Hexagonal IrCo11 from first principles

The starting structure is that of Co (P6_3/mmc), with 1/12 of the Co replaced by Ir in one ordered arrangement.

Method
Structure relaxed by r2SCAN in the program VASP. Relaxed separately: PBEsol (Quantum ESPRESSO), the machine-learned potential SevenNet-l3i5 and BEEF-vdW (VASP).

Computing times, on virtual CPUs of a shared AMD EPYC server
Method | k-points | One run
r2SCAN (VASP) | 8×8×4 | not given
r2SCAN (GPAW) | 8×8×4 | 6.5 min on 8 CPUs
PBEsol (Quantum ESPRESSO) | 8×8×4 | not given
BEEF-vdW (VASP) | 8×8×4 | not given
SevenNet-l3i5 | n/a | under 1 s on 1 CPU
PBEsol+DMFT (w2dynamics) | 12×12×6 | not given
One run is the wall time to compute the 12-atom cell from scratch, at fixed geometry with those k-points, plus any analysis of its bands, orbitals and charges, which differs between methods. DMFT's k-points and times are for primitive cells, which can have fewer atoms, and one run covers its bands and all the iterations of its loop.

BEEF-vdW is a GGA with nonlocal correlation for dispersion forces, fitted with surface chemistry in mind. The density of states is a broadened average over interpolated bands, and can be 20% or more from the value at the Fermi level itself. The spins were started parallel, and another order may lie lower.

Structure
data_IrCo11
_symmetry_space_group_name_H-M 'P-62m'
_symmetry_Int_Tables_number 189
_cell_length_a 4.346
_cell_length_b 4.346
_cell_length_c 8.087
_cell_angle_alpha 90
_cell_angle_beta 90
_cell_angle_gamma 120
loop_
_atom_site_label
_atom_site_fract_x
_atom_site_fract_y
_atom_site_fract_z
Co1 0 0.3378 0.2548
Co2 0 0 0.5
Co3 0.3333 0.6667 0.5
Co4 0.3333 0.6667 0
Ir1 0 0 0

Properties
Property | r2SCAN | PBEsol | SevenNet-l3i5 | BEEF-vdW
Formation energy (eV/atom) | 0.001 | 0.012 | 0.002 | 0.009
Spin moment per atom (μB) | 1.65 | 1.52 | n/a | 1.57
Volume per atom (Å³) | 11.02 | 10.74 | 11.17 | 11.38
Bulk modulus (GPa) | n/a | n/a | 163 | n/a
Density of states within 0.4 eV of E_F (states/eV per atom) | 0.85 | 1.03 | n/a | 1.07

It has no band gap in r2SCAN, and the states at the Fermi level are mainly Co d. Dynamical mean-field theory (PBEsol+DMFT in w2dynamics; U = 7.3 eV and J = 0.88 eV on Co d) describes the paramagnet at 600 K. Such results depend on U and J. The paramagnet is a Fermi liquid. It has a mass enhancement of 2.0 and unscreened d moments of up to 0.8 μB.

Stability
At 0 K, SevenNet-l3i5 finds no imaginary vibration in a supercell of 48 atoms.